Computed properties of HfZr3Ti4Pd4 (I4mm)

HfZr3Ti4Pd4 was derived from ZrTiPd (P4/mmm) by replacing 25% of the Zr by Hf in an ordered pattern.

Method
VASP relaxed the cell in r2SCAN, with PBE PAW potentials (Ti_sv, Zr_sv, Pd, Hf_pv), a 450 eV cutoff, Gaussian smearing of 0.1 eV. A copy was also relaxed with PBEsol (Quantum ESPRESSO) and the machine-learned potential PET-OMat-S.

Computing times, on virtual CPUs of a shared Intel Xeon server
Method | k-points | One run
r2SCAN (VASP) | 8×8×8 | not given
PBEsol (Quantum ESPRESSO) | 8×8×8 | 8.9 min on 16 CPUs
PET-OMat-S | n/a | under 1 s on 1 CPU
One run is the wall time to compute the 12-atom cell from scratch, at fixed geometry with those k-points, plus any analysis of its bands, orbitals and charges, which differs between methods.

The density of states is a broadened average over interpolated bands, and can be 20% or more from the value at the Fermi level itself.

Structure
Tetragonal, I4mm (No. 107), with a = 4.501 Å, c = 21.237 Å
Ti 4b (0, 1/2, 0.0751), 4b (0, 1/2, 0.4269)
Hf 2a (0, 0, 0.1648)
Zr 2a (0, 0, 0.6640), 2a (0, 0, 0.3357), 2a (0, 0, 0.8360)
Pd 2a (0, 0, 0.0002), 2a (0, 0, 0.5008), 4b (0, 1/2, 0.2472)

Properties
Method | Formation energy (eV/atom) | Volume per atom (Å³) | Bulk modulus (GPa) | Density of states within 0.4 eV of E_F (states/eV per atom)
r2SCAN | −0.471 | 17.93 | n/a | 0.72
PBEsol | −0.467 | 17.43 | n/a | 0.78
PET-OMat-S | −0.461 | 18.11 | 126 | n/a

It has no band gap in r2SCAN.

Stability
At 0 K, PET-OMat-S finds no imaginary vibration in a supercell of 48 atoms.